Eu7F12Cl2 (P-6)

The starting structure is Materials Project mp-1190780.

Method
VASP relaxed the atoms and the lattice in PBE+U, with PBE PAW potentials (F, Cl, Eu), a 520 eV cutoff, Gaussian smearing of 0.05 eV, U = 6 eV on Eu f and 3×3×6 k-points along the computed cell's own vectors. The spins are collinear and spin–orbit coupling is left out, so no moment has an orbital part. An atom's moment is the part within a sphere round it, so the atoms' moments needn't add up to the cell's. In a test, a search of spin orders like the one below ended with antiparallel spins for three in four known antiferromagnets, and with parallel ones for seven in eight ferromagnets.

Computing times, on virtual CPUs of a shared server
Method | k-points | Work | Runs | Total CPU time
PBE+U (VASP) | 3×3×6 | 1 cell of 21 atoms, relaxed | 4 | 16 h
A total includes any relaxation, mostly from another method's geometry, and further runs for band edges, spin states, other properties or references, whose cells and meshes can differ.

The PBE+U formation energy is against the pure elements, each relaxed by the same method. It includes the fitted corrections of Wang et al. (2021) that the Materials Project uses: −0.462 eV for each F and −0.614 eV for each Cl. In a test on known compounds, such values lay typically 0.05 eV per atom from measured enthalpies, and over 0.18 in one case of ten. It doesn't show whether the crystal is stable against other compounds.

Structure
The crystal is hexagonal, P-6 (No. 174), with a = 10.159 Å, c = 3.973 Å. These and the sites are of the conventional cell, and the computed one has 21 atoms.

Element | Site | Position | Spin moment in PBE+U (μB)
F | 3j | 0.3905, 0.1755, 0 | −0.02
F | 3j | 0.3008, 0.3972, 0 | −0.02
F | 3k | 0.0564, 0.2859, 1/2 | −0.02
F | 3k | 0.5726, 0.1182, 1/2 | −0.02
Cl | 1a | 0, 0, 0 | −0.02
Cl | 1d | 1/3, 2/3, 1/2 | −0.02
Eu | 1e | 2/3, 1/3, 0 | 6.74
Eu | 3j | 0.0782, 0.4427, 0 | 6.74
Eu | 3k | 0.2667, 0.2202, 1/2 | 6.74

Results
Property | Method and value
Net spin moment of the 21-atom cell | PBE+U gives 49.00 μB
Formation energy | PBE+U gives −3.958 eV/atom
Volume | PBE+U gives 16.91 Å³ per atom

In PBE+U the state given has parallel spins, and a gap at the computed k-points. Its spins started with sizes of 7 μB on Eu. The crystal was first relaxed from a start with parallel spins, and two other patterns of signs were then tried at that geometry. The first state is the one given. The nearest other had antiparallel spins that don't cancel, with a net moment of 35.00 μB for this cell, and lay within 1 meV per atom of Eu of it, above or below. So small a difference leaves the true order open. The relaxation kept the symmetry of the atoms and their starting spins. Any distortions of under 0.02 Å were then averaged out.